Relaxed structures: TaS2

In a sheet of TaS2, a fraction x of the S atoms was replaced by Se. Every composition used one cell of 9 atoms with 6 of these sites, and the atoms and the in-plane lattice relaxed.

A sheet of Ta3Se5S, relaxed in PBEsol (GPAW):
9
Lattice="0 5.9211 0 -5.1278 -2.9605 0 0 0 16.2117" pbc="T T F"
Se -3.419 -1.974 6.421
Se 0 3.947 6.421
S -1.709 0.987 6.603
Ta -3.402 0.01 8.083
Ta -0.017 0.01 8.083
Ta -1.709 2.941 8.083
Se -5.119 -0.982 9.753
Se -3.427 1.979 9.753
Se -1.709 4.924 9.753
